Magnetic moments of Y2CoAsO7 (Imma)

The starting structure is that of Y2FeSbO7 (Imma), with Fe replaced by Co, and Sb replaced by As.

VASP relaxed the atoms and the lattice in PBE+U, with PBE PAW potentials (O, Co, As, Y_sv), a 520 eV cutoff, Gaussian smearing of 0.05 eV, U = 3.32 eV on Co d and 5×5×5 k-points along the computed cell's own vectors. r2SCAN was run once at that geometry, with no U, from the same starting spins. The spins are collinear and spin–orbit coupling is left out, so no moment has an orbital part. An atom's moment is the part within a sphere round it, so the atoms' moments needn't add up to the cell's. In a test, such moments on V to Ni lay typically 0.2 to 0.4 μB from measured ordered moments. In a test, a search of spin orders like the one below ended with antiparallel spins for three in four known antiferromagnets, and with parallel ones for seven in eight ferromagnets.

Computing times, on virtual CPUs of a shared Intel Xeon server
Method | k-points | Work | Runs | Total CPU time
PBE+U (VASP) | 5×5×5 | 1 cell of 22 atoms, relaxed | 10 | 6.5 h
r2SCAN (VASP) | 5×5×5 | 1 cell of 22 atoms, fixed geometry | 1 | 86 min
A total includes any relaxation, mostly from another method's geometry, and further runs for band edges, spin states, other properties or references, whose cells and meshes can differ.

The PBE+U formation energy is against the pure elements, each relaxed by the same method but with no U on Co. It includes the fitted corrections of Wang et al. (2021) that the Materials Project uses: −0.687 eV for each O and −1.638 eV for each Co. In a test on known compounds, such values lay typically 0.05 eV per atom from measured enthalpies, and over 0.18 in one case of ten. It doesn't show whether the crystal is stable against other compounds.

The crystal is orthorhombic (Imma). Its 22-atom cell in fractional coordinates:
a, b, c = 7.113, 7.113, 7.113 Å; α, β, γ = 121.24°, 118.77°, 90.01°
O 0.3176 0.5676 0.75
O 0.9154 0.1654 0.75
O 0.3437 0.1817 0.7722
O 0.9095 0.5715 0.7278
O 0.3437 0.5715 0.162
O 0.9095 0.1817 0.338
O 0.6824 0.4324 0.25
O 0.0846 0.8346 0.25
O 0.6563 0.8183 0.2278
O 0.0905 0.4285 0.2722
O 0.6563 0.4285 0.838
O 0.0905 0.8183 0.662
O 0.6265 0.8765 0.75
O 0.3735 0.1235 0.25
Co 0 0.5 0
Co 0 0 0.5
As 0 0.5 0.5
As 0.5 0.5 0
Y 0.5 0 0
Y 0.5 0.5 0.5
Y 0.5 0 0.5
Y 0 0 0

Spin moments in μB, in the same order of atoms:
PBE+U: 0.00 0.00 −0.06 0.06 0.06 −0.06 0.00 0.00 −0.06 0.06 0.06 −0.06 0.00 0.00 3.06 −3.06 0.00 0.00 0.00 0.00 0.00 0.00
r2SCAN: 0.00 0.00 −0.07 0.07 0.07 −0.07 0.00 0.00 −0.07 0.07 0.07 −0.07 0.00 0.00 2.99 −2.99 0.00 0.00 0.00 0.00 0.00 0.00

Property | Method and value
Net spin moment of the 22-atom cell | PBE+U gives 0.00 μB, r2SCAN gives 0.00 μB
Formation energy | PBE+U gives −2.718 eV/atom
Volume | PBE+U gives 11.56 Å³ per atom

In PBE+U the state given has antiparallel spins that cancel, and a gap at the computed k-points. Its spins started with sizes of 4 μB on Co. The crystal was first relaxed from a start with parallel spins, and one other pattern of signs was then tried at that geometry. That lay 104 meV per atom of Co below the first state, so it was relaxed in its turn and is the one given. The first had parallel spins, with a net moment of 8.00 μB for this cell. An order that wasn't tried may lie lower. The same was done from low starting moments on Co, which ended 12 meV per atom higher, with no moment on Co. The relaxation kept the symmetry of the atoms and their starting spins. Any distortions of under 0.02 Å were then averaged out.